Relaxed structures: TiRu

In TiRu, every Ti atom was replaced by Al, Zr or Hf. Each began in the structure of TiRu, and the atoms and the lattice relaxed within its symmetry.

ZrRu (Pm-3m), held on the lattice of TiRu, relaxed in PBE (Quantum ESPRESSO):
{"group": "Pm-3m", "cell": {"a": 3.082}, "sites": [["Ru", "1b", 0.5, 0.5, 0.5], ["Zr", "1a", 0, 0, 0]]}

ZrRu (Pm-3m), held on the lattice of TiRu, relaxed in r2SCAN (VASP):
{"group": "Pm-3m", "cell": {"a": 3.07}, "sites": [["Ru", "1b", 0.5, 0.5, 0.5], ["Zr", "1a", 0, 0, 0]]}
